Al3PAs2 (C2)

The starting structure is that of AlAs (F-43m), with 1/3 of the As replaced by P in one ordered arrangement.

How was it computed?
The geometry is from HSE06 (420 eV cutoff) under symmetry constraints. Values from r2SCAN and the machine-learned potential MACE-MPA-0 follow a separate relaxation.

Computing times, on virtual CPUs of a shared AMD EPYC server
Method | k-points | One run
HSE06 | 5×5×3 | 2.5 min on 2 CPUs
r2SCAN | 5×5×3 | 90 s on 1 CPU
r2SCAN+rVV10 | 5×5×3 | 56 s on 1 CPU
HISS | 3×3×2 | 1.8 min on 1 CPU
MACE-MPA-0 | n/a | under 1 s on 1 CPU
One run is the wall time to compute the 12-atom cell from scratch, at fixed geometry with those k-points, plus any analysis of its bands, orbitals and charges, which differs between methods. Semilocal runs correct the energies, forces and stresses of HISS for a coarse k-mesh, and a single run's time leaves them out.

The formation energy's elemental references include orthorhombic P. The hardness isn't simulated, but is estimated as 0.151 times the shear modulus, by Teter's empirical rule. In tests on known covalent crystals, that was typically within 20% of the measured hardness, and at times 50% off. It leaves out the hardening of real samples by alloying, dopants and other defects.

What does the calculation predict?
Property | HSE06 | r2SCAN | MACE-MPA-0
Band gap (eV) | 1.97 | 1.67 | n/a
Formation energy (eV/atom) | −0.659 | −0.667 | −0.532
Volume per atom (Å³) | 22.09 | 22.07 | 22.42
Bulk modulus (GPa) | n/a | n/a | 89
Vickers hardness estimate (GPa) | n/a | n/a | 5.9

In HSE06 the gap is indirect.

What is known of its stability?
At 0 K, PBEsol in a DFT program finds no imaginary vibration at the zone centre.

Where are the atoms?
data_Al3PAs2
_symmetry_space_group_name_H-M 'C2'
_symmetry_Int_Tables_number 5
_cell_length_a 12.549
_cell_length_b 5.609
_cell_length_c 7.941
_cell_angle_alpha 90
_cell_angle_beta 108.45
_cell_angle_gamma 90
loop_
_atom_site_label
_atom_site_fract_x
_atom_site_fract_y
_atom_site_fract_z
Al1 0.1699 0.1683 0.0803
Al2 0.1676 0.1594 0.5887
Al3 0.4966 0.1722 0.2473
P1 0.3325 0.417 0.1641
As1 0.1667 0.917 0.3314
As2 0 0.4163 0
As3 0 0.4161 0.5